Relaxed structures: Pb2MnO4

In Pb2MnO4, every Pb atom was replaced by Cd or Sn. Each began in the structure of Pb2MnO4, and the atoms and the lattice relaxed within its symmetry.

Cd2MnO4 (Fmmm), held on the lattice of Pb2MnO4, spin-polarized, relaxed in PBEsol (VASP):
{"group": "Fmmm", "cell": {"a": 5.32, "b": 5.323, "c": 12.855}, "sites": [["Cd", "8i", 0, 0, 0.3487], ["Mn", "4a", 0, 0, 0], ["O", "8e", 0.25, 0.25, 0], ["O", "8i", 0, 0, 0.1589]]}
